ThAl2Pt (Cmcm)

This crystal was modelled from ThPt3 (P63/mmc) by replacing 66.7% of the Pt by Al in an ordered pattern.

Method
r2SCAN: meta-GGA DFT (our DFT code), gave the structure
PBEsol: plane-wave DFT (our DFT code), relaxed for itself
MACE-MPA-0: machine-learned potential, relaxed for itself

Computing times, on virtual CPUs of a shared Intel Xeon (Granite Rapids) server
Method | k-points | One run
r2SCAN (our DFT code) | 7×7×7 | 2.4 min on 1 CPU
r2SCAN (VASP) | 7×7×7 | not given
PBEsol (our DFT code) | 7×7×7 | 57 s on 1 CPU
r2SCAN+SOC (our DFT code) | 7×7×7 | 2 min on 8 CPUs
MACE-MPA-0 | n/a | under 1 s on 1 CPU
One run is the wall time to compute the 8-atom cell from scratch, at fixed geometry with those k-points, plus any analysis of its bands, orbitals and charges, which differs between methods.

The cell's proportions changed by 48% as it relaxed. The density of states is a broadened average over interpolated bands, and can be 20% or more from the value at the Fermi level itself.

Structure
The crystal is orthorhombic (Cmcm). Its primitive cell in JSON:
{"lattice_angstrom": [[7.0753, -0.7128, 0.0], [-4.1549, 5.771, 0.0], [0.0, 0.0, 4.2679]], "species": ["Al", "Al", "Al", "Al", "Pt", "Pt", "Th", "Th"], "fractional": [[0.1904, 0.318, 0.25], [0.6819, 0.8096, 0.25], [0.8096, 0.6819, 0.75], [0.318, 0.1904, 0.75], [0.1071, 0.8929, 0.25], [0.8929, 0.1071, 0.75], [0.2899, 0.7101, 0.75], [0.7101, 0.2899, 0.25]]}

Properties
Property | r2SCAN | PBEsol | MACE-MPA-0
Formation energy (eV/atom) | −0.891 | −0.812 | −0.830
Volume per atom (Å³) | 20.20 | 19.78 | 20.22
Bulk modulus (GPa) | n/a | 118 | 110
Density of states within 0.4 eV of E_F (states/eV per atom) | 0.56 | 0.62 | n/a
Shear modulus (GPa) | n/a | 43 | 40
Debye temperature from elasticity (K) | n/a | 255 | 247

It has no band gap in r2SCAN.

Stability
At 0 K, r2SCAN finds no imaginary vibration at the zone centre.